Relaxed structures: WNi4

In WNi4, a fraction x of the Ni atoms was replaced by Pt. Every composition used one cell of 5 atoms with 4 of these sites, and the atoms and the lattice relaxed.

WNi4 (I4/m), relaxed in BEEF-vdW (VASP):
{"group": "I4/m", "cell": {"a": 5.768, "c": 3.564}, "sites": [["Ni", "8h", 0.0997, 0.6993, 0.5], ["W", "2a", 0, 0, 0]]}

WNi3Pt (Cm), relaxed in PBEsol (our DFT code):
{"group": "Cm", "cell": {"a": 8.115, "b": 3.616, "c": 5.799, "beta": 133.8}, "sites": [["Ni", "2a", 0.1063, 0.5, 0.8144], ["Ni", "2a", 0.2966, 0.5, 0.3891], ["Ni", "2a", 0.3933, 0, 0.1952], ["Pt", "2a", 0.1985, 0, 0.5982], ["W", "2a", 0.0053, 0, 0.0031]]}

WNi2Pt2 (C2/m), relaxed in LDA (VASP):
{"group": "C2/m", "cell": {"a": 8.219, "b": 3.696, "c": 5.914, "beta": 133.66}, "sites": [["Ni", "4i", 0.1102, 0.5, 0.8157], ["Pt", "4i", 0.2049, 0, 0.6129], ["W", "2a", 0, 0, 0]]}

WNi2Pt2 (C2/m), relaxed in BEEF-vdW (VASP):
{"group": "C2/m", "cell": {"a": 8.441, "b": 3.771, "c": 6.068, "beta": 134.0}, "sites": [["Ni", "4i", 0.11, 0.5, 0.8159], ["Pt", "4i", 0.2054, 0, 0.613], ["W", "2a", 0, 0, 0]]}

WNiPt3 (Cm), relaxed in PBEsol (our DFT code):
{"group": "Cm", "cell": {"a": 8.594, "b": 3.804, "c": 6.06, "beta": 134.34}, "sites": [["Ni", "2a", 0.2066, 0, 0.809], ["Pt", "2a", 0.0996, 0.5, 0.4009], ["Pt", "2a", 0.2955, 0.5, 0.1832], ["Pt", "2a", 0.3998, 0, 0.6099], ["W", "2a", 0.4985, 0.5, 0.9971]]}

WPt4 (I4/m), relaxed in LDA (VASP):
{"group": "I4/m", "cell": {"a": 6.185, "c": 3.869}, "sites": [["Pt", "8h", 0.1028, 0.7053, 0.5], ["W", "2a", 0, 0, 0]]}

WPt4 (I4/m), relaxed in HSE06 (our DFT code):
{"group": "I4/m", "cell": {"a": 6.233, "c": 3.878}, "sites": [["Pt", "8h", 0.1023, 0.7064, 0.5], ["W", "2a", 0, 0, 0]]}
